Relaxed structures: Cu2HgGeS4

Biaxial strain was applied to Cu2HgGeS4 in the (110) plane. Positive strain is tensile. The atoms and the rest of the lattice relaxed, so that the only stress is the imposed one.

Cu2HgGeS4 (I-42m), relaxed in GAM (VASP):
{"group": "I-42m", "cell": {"a": 5.641, "c": 10.78}, "sites": [["Cu", "4d", 0, 0.5, 0.25], ["Ge", "2b", 0, 0, 0.5], ["Hg", "2a", 0, 0, 0], ["S", "8i", 0.2207, 0.2207, 0.6308]]}

Cu2HgGeS4 (I-42m), -1% biaxial strain in the (110) plane, relaxed in r2SCAN (our DFT code):
{"group": "Fmm2", "cell": {"a": 7.71, "b": 7.852, "c": 10.39}, "sites": [["Cu", "8b", 0.25, 0.25, 0.2487], ["Ge", "4a", 0, 0, 0.5002], ["Hg", "4a", 0, 0, 0.998], ["S", "8c", 0, 0.2246, 0.3657], ["S", "8d", 0.2258, 0, 0.6365]]}

Cu2HgGeS4 (I-42m), -1% biaxial strain in the (110) plane, relaxed in GAM (VASP):
{"group": "Fmm2", "cell": {"a": 7.898, "b": 8.029, "c": 10.673}, "sites": [["Cu", "8b", 0.25, 0.25, 0.2492], ["Ge", "4a", 0, 0, 0.4997], ["Hg", "4a", 0, 0, 0.9992], ["S", "8c", 0, 0.2205, 0.3694], ["S", "8d", 0.2214, 0, 0.632]]}

Cu2HgGeS4 (I-42m), -1% biaxial strain in the (110) plane, relaxed in r2SCAN+SOC (our DFT code):
{"group": "Fmm2", "cell": {"a": 7.692, "b": 7.833, "c": 10.408}, "sites": [["Cu", "8b", 0.25, 0.25, 0.2487], ["Ge", "4a", 0, 0, 0.5002], ["Hg", "4a", 0, 0, 0.998], ["S", "8c", 0, 0.2253, 0.3661], ["S", "8d", 0.2266, 0, 0.6361]]}

Cu2HgGeS4 (I-42m), -0.5% biaxial strain in the (110) plane, relaxed in r2SCAN (our DFT code):
{"group": "Fmm2", "cell": {"a": 7.749, "b": 7.82, "c": 10.442}, "sites": [["Cu", "8b", 0.25, 0.25, 0.2494], ["Ge", "4a", 0, 0, 0.5001], ["Hg", "4a", 0, 0, 0.999], ["S", "8c", 0, 0.2248, 0.3653], ["S", "8d", 0.2254, 0, 0.6357]]}

Cu2HgGeS4 (I-42m), -0.5% biaxial strain in the (110) plane, relaxed in PBEsol (our DFT code):
{"group": "Fmm2", "cell": {"a": 7.678, "b": 7.749, "c": 10.406}, "sites": [["Cu", "8b", 0.25, 0.25, 0.2494], ["Ge", "4a", 0, 0, 0.5], ["Hg", "4a", 0, 0, 0.9991], ["S", "8c", 0, 0.2274, 0.3637], ["S", "8d", 0.2279, 0, 0.6374]]}

Cu2HgGeS4 (I-42m), -0.5% biaxial strain in the (110) plane, relaxed in GAM (VASP):
{"group": "Fmm2", "cell": {"a": 7.938, "b": 8.002, "c": 10.727}, "sites": [["Cu", "8b", 0.25, 0.25, 0.2496], ["Ge", "4a", 0, 0, 0.4998], ["Hg", "4a", 0, 0, 0.9996], ["S", "8c", 0, 0.2206, 0.3693], ["S", "8d", 0.2211, 0, 0.6314]]}

Cu2HgGeS4 (I-42m), -0.5% biaxial strain in the (110) plane, relaxed in r2SCAN+SOC (our DFT code):
{"group": "Fmm2", "cell": {"a": 7.731, "b": 7.801, "c": 10.461}, "sites": [["Cu", "8b", 0.25, 0.25, 0.2506], ["Ge", "4a", 0, 0, 0.4999], ["Hg", "4a", 0, 0, 0.001], ["S", "8c", 0, 0.2256, 0.6343], ["S", "8d", 0.2262, 0, 0.3646]]}

Cu2HgGeS4 (I-42m), -0.5% biaxial strain in the (110) plane, relaxed in HSE06 (our DFT code):
{"group": "Fmm2", "cell": {"a": 7.766, "b": 7.834, "c": 10.549}, "sites": [["Cu", "8b", 0.25, 0.25, 0.2494], ["Ge", "4a", 0, 0, 0.5], ["Hg", "4a", 0, 0, 0.9992], ["S", "8c", 0, 0.2246, 0.3687], ["S", "8d", 0.2252, 0, 0.6323]]}

Cu2HgGeS4 (I-42m), +0.5% biaxial strain in the (110) plane, relaxed in r2SCAN (our DFT code):
{"group": "Fmm2", "cell": {"a": 7.757, "b": 7.827, "c": 10.547}, "sites": [["Cu", "8b", 0.25, 0.25, 0.2494], ["Ge", "4a", 0, 0, 0.5001], ["Hg", "4a", 0, 0, 0.999], ["S", "8c", 0, 0.2247, 0.3657], ["S", "8d", 0.2254, 0, 0.6353]]}

Cu2HgGeS4 (I-42m), +0.5% biaxial strain in the (110) plane, relaxed in PBEsol (our DFT code):
{"group": "Fmm2", "cell": {"a": 7.685, "b": 7.756, "c": 10.511}, "sites": [["Cu", "8b", 0.25, 0.25, 0.2494], ["Ge", "4a", 0, 0, 0.5], ["Hg", "4a", 0, 0, 0.9991], ["S", "8c", 0, 0.2273, 0.3639], ["S", "8d", 0.2278, 0, 0.6371]]}

Cu2HgGeS4 (I-42m), +0.5% biaxial strain in the (110) plane, relaxed in GAM (VASP):
{"group": "Fmm2", "cell": {"a": 7.952, "b": 8.018, "c": 10.835}, "sites": [["Cu", "8b", 0.25, 0.25, 0.2497], ["Ge", "4a", 0, 0, 0.4998], ["Hg", "4a", 0, 0, 0.9998], ["S", "8c", 0, 0.2204, 0.3698], ["S", "8d", 0.2208, 0, 0.6307]]}

Cu2HgGeS4 (I-42m), +0.5% biaxial strain in the (110) plane, relaxed in r2SCAN+SOC (our DFT code):
{"group": "Fmm2", "cell": {"a": 7.739, "b": 7.808, "c": 10.566}, "sites": [["Cu", "8b", 0.25, 0.25, 0.2506], ["Ge", "4a", 0, 0, 0.4999], ["Hg", "4a", 0, 0, 0.0009], ["S", "8c", 0, 0.2255, 0.634], ["S", "8d", 0.2261, 0, 0.365]]}

Cu2HgGeS4 (I-42m), +0.5% biaxial strain in the (110) plane, relaxed in HSE06 (our DFT code):
{"group": "Fmm2", "cell": {"a": 7.777, "b": 7.844, "c": 10.655}, "sites": [["Cu", "8b", 0.25, 0.25, 0.2494], ["Ge", "4a", 0, 0, 0.5], ["Hg", "4a", 0, 0, 0.9994], ["S", "8c", 0, 0.2245, 0.3692], ["S", "8d", 0.2251, 0, 0.6317]]}

Cu2HgGeS4 (I-42m), +1% biaxial strain in the (110) plane, relaxed in r2SCAN (our DFT code):
{"group": "Fmm2", "cell": {"a": 7.727, "b": 7.866, "c": 10.6}, "sites": [["Cu", "8b", 0.25, 0.25, 0.2489], ["Ge", "4a", 0, 0, 0.5002], ["Hg", "4a", 0, 0, 0.9981], ["S", "8c", 0, 0.2244, 0.3663], ["S", "8d", 0.2257, 0, 0.6356]]}

Cu2HgGeS4 (I-42m), +1% biaxial strain in the (110) plane, relaxed in PBEsol (our DFT code):
{"group": "Fmm2", "cell": {"a": 7.654, "b": 7.794, "c": 10.563}, "sites": [["Cu", "8b", 0.25, 0.25, 0.2488], ["Ge", "4a", 0, 0, 0.5], ["Hg", "4a", 0, 0, 0.9983], ["S", "8c", 0, 0.2271, 0.3646], ["S", "8d", 0.2281, 0, 0.6374]]}

Cu2HgGeS4 (I-42m), +1% biaxial strain in the (110) plane, relaxed in GAM (VASP):
{"group": "Fmm2", "cell": {"a": 7.928, "b": 8.058, "c": 10.889}, "sites": [["Cu", "8b", 0.25, 0.25, 0.2505], ["Ge", "4a", 0, 0, 0.5005], ["Hg", "4a", 0, 0, 0.0004], ["S", "8c", 0, 0.2201, 0.6297], ["S", "8d", 0.2209, 0, 0.3693]]}

Cu2HgGeS4 (I-42m), +1% biaxial strain in the (110) plane, relaxed in r2SCAN+SOC (our DFT code):
{"group": "Fmm2", "cell": {"a": 7.709, "b": 7.847, "c": 10.618}, "sites": [["Cu", "8b", 0.25, 0.25, 0.2488], ["Ge", "4a", 0, 0, 0.5002], ["Hg", "4a", 0, 0, 0.9982], ["S", "8c", 0, 0.2252, 0.3667], ["S", "8d", 0.2264, 0, 0.6353]]}

Cu2HgGeS4 (I-42m), +1% biaxial strain in the (110) plane, relaxed in HSE06 (our DFT code):
{"group": "Fmm2", "cell": {"a": 7.749, "b": 7.883, "c": 10.708}, "sites": [["Cu", "8b", 0.25, 0.25, 0.2511], ["Ge", "4a", 0, 0, 0.5], ["Hg", "4a", 0, 0, 0.0013], ["S", "8c", 0, 0.2242, 0.6301], ["S", "8d", 0.2253, 0, 0.3681]]}

Cu2HgGeS4 (I-42m), +1% biaxial strain in the (110) plane, other dimensions held, relaxed in r2SCAN (our DFT code):
{"group": "Fmm2", "cell": {"a": 7.788, "b": 7.866, "c": 10.6}, "sites": [["Cu", "8b", 0.25, 0.25, 0.2494], ["Ge", "4a", 0, 0, 0.5001], ["Hg", "4a", 0, 0, 0.999], ["S", "8c", 0, 0.2245, 0.3659], ["S", "8d", 0.2252, 0, 0.6351]]}

Cu2HgGeS4 (I-42m), +1% biaxial strain in the (110) plane, other dimensions held, relaxed in PBEsol (our DFT code):
{"group": "Fmm2", "cell": {"a": 7.717, "b": 7.794, "c": 10.563}, "sites": [["Cu", "8b", 0.25, 0.25, 0.2494], ["Ge", "4a", 0, 0, 0.5], ["Hg", "4a", 0, 0, 0.9991], ["S", "8c", 0, 0.2272, 0.3641], ["S", "8d", 0.2277, 0, 0.637]]}

Cu2HgGeS4 (I-42m), +1% biaxial strain in the (110) plane, other dimensions held, relaxed in GAM (VASP):
{"group": "Fmm2", "cell": {"a": 7.978, "b": 8.058, "c": 10.889}, "sites": [["Cu", "8b", 0.25, 0.25, 0.2503], ["Ge", "4a", 0, 0, 0.5003], ["Hg", "4a", 0, 0, 0.0002], ["S", "8c", 0, 0.2201, 0.6298], ["S", "8d", 0.2206, 0, 0.3696]]}

Cu2HgGeS4 (I-42m), +1% biaxial strain in the (110) plane, other dimensions held, relaxed in r2SCAN+SOC (our DFT code):
{"group": "Fmm2", "cell": {"a": 7.77, "b": 7.847, "c": 10.618}, "sites": [["Cu", "8b", 0.25, 0.25, 0.2494], ["Ge", "4a", 0, 0, 0.5001], ["Hg", "4a", 0, 0, 0.999], ["S", "8c", 0, 0.2253, 0.3663], ["S", "8d", 0.226, 0, 0.6348]]}

Cu2HgGeS4 (I-42m), +1% biaxial strain in the (110) plane, other dimensions held, relaxed in HSE06 (our DFT code):
{"group": "Fmm2", "cell": {"a": 7.805, "b": 7.883, "c": 10.708}, "sites": [["Cu", "8b", 0.25, 0.25, 0.2506], ["Ge", "4a", 0, 0, 0.5], ["Hg", "4a", 0, 0, 0.0007], ["S", "8c", 0, 0.2243, 0.6304], ["S", "8d", 0.2249, 0, 0.3686]]}
